Crystal record: Ru6Al5Pb (Cmmm)

Ru6Al5Pb was modelled from Ru6Al5Ge (Cmmm) by replacing Ge by Pb.

We optimised the atoms and lattice with plane-wave r2SCAN in VASP, keeping the symmetry. For comparison we relaxed it with PBEsol (GPAW) and the machine-learned potential PET-MAD-S 1.6.

Computing times, on virtual CPUs of a shared Intel Xeon server
Method | k-points | One run
r2SCAN (VASP) | 8×8×5 | not given
r2SCAN (GPAW) | 8×8×5 | 7.5 min on 8 CPUs
PBEsol (GPAW) | 8×8×5 | 2.4 min on 8 CPUs
SCAN (VASP) | 8×8×5 | not given
mBEEF (VASP) | 8×8×5 | not given
PET-MAD-S 1.6 | n/a | under 1 s on 1 CPU
One run is the wall time to compute the 12-atom cell from scratch, at fixed geometry with those k-points, plus any analysis of its bands, orbitals and charges, which differs between methods.

The density of states is a broadened average over interpolated bands, and can be 20% or more from the value at the Fermi level itself.

Orthorhombic, Cmmm (No. 65), with a = 4.294 Å, b = 12.902 Å, c = 6.098 Å
Al 2b (0, 1/2, 0), 4i (0, 0.1662, 0), 4j (0, 0.1722, 1/2)
Pb 2c (0, 1/2, 1/2)
Ru 4k (0, 0, 0.239), 8n (0, 0.3298, 0.243)

Property | r2SCAN | PBEsol | PET-MAD-S 1.6
Formation energy (eV/atom) | −0.469 | −0.391 | −0.457
Volume per atom (Å³) | 14.08 | 13.98 | 14.07
Bulk modulus (GPa) | n/a | n/a | 197
Density of states within 0.4 eV of E_F (states/eV per atom) | 0.70 | 0.74 | n/a

It has no band gap in r2SCAN, and the states at the Fermi level are mainly Ru d.

At 0 K, PET-MAD-S 1.6 finds no imaginary vibration at the zone centre.